Relaxed structures: NiAg2Al4

One point defect at a time was put into NiAg2Al4: Al vacancy (next to 4 Ni); Ni-on-Ag antisite (site 2 of 2). The perfect cell has 35 atoms. Its lattice was held, and the atoms relaxed.

NiAg2Al4 (I4mm), relaxed in r2SCAN:
{"group": "I4mm", "cell": {"a": 2.831, "c": 26.331}, "sites": [["Ag", "2a", 0, 0, 0.2766], ["Ag", "2a", 0, 0, 0.4294], ["Al", "2a", 0, 0, 0.0093], ["Al", "2a", 0, 0, 0.5875], ["Al", "2a", 0, 0, 0.6995], ["Al", "2a", 0, 0, 0.8532], ["Ni", "2a", 0, 0, 0.1445]]}

NiAg2Al4 (I4mm), relaxed in PBEsol:
{"group": "I4mm", "cell": {"a": 2.835, "c": 26.028}, "sites": [["Ag", "2a", 0, 0, 0.2772], ["Ag", "2a", 0, 0, 0.4284], ["Al", "2a", 0, 0, 0.0073], ["Al", "2a", 0, 0, 0.5877], ["Al", "2a", 0, 0, 0.7007], ["Al", "2a", 0, 0, 0.8532], ["Ni", "2a", 0, 0, 0.1454]]}

A neutral Al vacancy (next to 4 Ni) in NiAg2Al4 (I4mm), 35-atom cell, relaxed in r2SCAN:
{"group": "I4", "cell": {"a": 6.33, "c": 26.331}, "sites": [["Ag", "2a", 0, 0, 0.1702], ["Ag", "2a", 0, 0, 0.3224], ["Ag", "8c", 0.1003, 0.2981, 0.8264], ["Ag", "8c", 0.1003, 0.2993, 0.6713], ["Al", "2a", 0, 0, 0.0089], ["Al", "2a", 0, 0, 0.5896], ["Al", "2a", 0, 0, 0.7498], ["Al", "8c", 0.1003, 0.301, 0.5108], ["Al", "8c", 0.1003, 0.2995, 0.0893], ["Al", "8c", 0.1007, 0.3011, 0.2481], ["Al", "8c", 0.1031, 0.3015, 0.4004], ["Ni", "2a", 0, 0, 0.4552], ["Ni", "8c", 0.1013, 0.3023, 0.9548]]}

A neutral Al vacancy (next to 4 Ni) in NiAg2Al4 (I4mm), 35-atom cell, relaxed in PBEsol:
{"group": "I4", "cell": {"a": 6.34, "c": 26.028}, "sites": [["Ag", "2a", 0, 0, 0.1715], ["Ag", "2a", 0, 0, 0.3222], ["Ag", "8c", 0.0998, 0.2975, 0.826], ["Ag", "8c", 0.1001, 0.2993, 0.6723], ["Al", "2a", 0, 0, 0.0078], ["Al", "2a", 0, 0, 0.5917], ["Al", "2a", 0, 0, 0.7498], ["Al", "8c", 0.1002, 0.2993, 0.0912], ["Al", "8c", 0.1004, 0.3007, 0.5105], ["Al", "8c", 0.1004, 0.3013, 0.2483], ["Al", "8c", 0.1049, 0.302, 0.3991], ["Ni", "2a", 0, 0, 0.4536], ["Ni", "8c", 0.1016, 0.303, 0.9536]]}

A neutral Ni-on-Ag antisite (site 2 of 2) in NiAg2Al4 (I4mm), 35-atom cell, relaxed in r2SCAN:
{"group": "I4", "cell": {"a": 6.33, "c": 26.331}, "sites": [["Ag", "2a", 0, 0, 0.524], ["Ag", "8c", 0.0975, 0.3003, 0.0212], ["Ag", "8c", 0.1151, 0.3019, 0.8689], ["Al", "2a", 0, 0, 0.1], ["Al", "2a", 0, 0, 0.2137], ["Al", "2a", 0, 0, 0.7911], ["Al", "2a", 0, 0, 0.9443], ["Al", "8c", 0.0977, 0.2975, 0.444], ["Al", "8c", 0.0977, 0.296, 0.2928], ["Al", "8c", 0.0983, 0.2999, 0.7131], ["Al", "8c", 0.1002, 0.3016, 0.6003], ["Ni", "2a", 0, 0, 0.3879], ["Ni", "2a", 0, 0, 0.6546], ["Ni", "8c", 0.1003, 0.2988, 0.156]]}

A neutral Ni-on-Ag antisite (site 2 of 2) in NiAg2Al4 (I4mm), 35-atom cell, relaxed in PBEsol:
{"group": "I4", "cell": {"a": 6.34, "c": 26.028}, "sites": [["Ag", "2a", 0, 0, 0.5235], ["Ag", "8c", 0.0977, 0.3005, 0.0206], ["Ag", "8c", 0.1116, 0.3009, 0.8699], ["Al", "2a", 0, 0, 0.0988], ["Al", "2a", 0, 0, 0.2134], ["Al", "2a", 0, 0, 0.7924], ["Al", "2a", 0, 0, 0.9448], ["Al", "8c", 0.0964, 0.294, 0.2954], ["Al", "8c", 0.0968, 0.2959, 0.4437], ["Al", "8c", 0.0986, 0.3003, 0.7133], ["Al", "8c", 0.1003, 0.3014, 0.5991], ["Ni", "2a", 0, 0, 0.3847], ["Ni", "2a", 0, 0, 0.654], ["Ni", "8c", 0.1004, 0.2991, 0.1551]]}
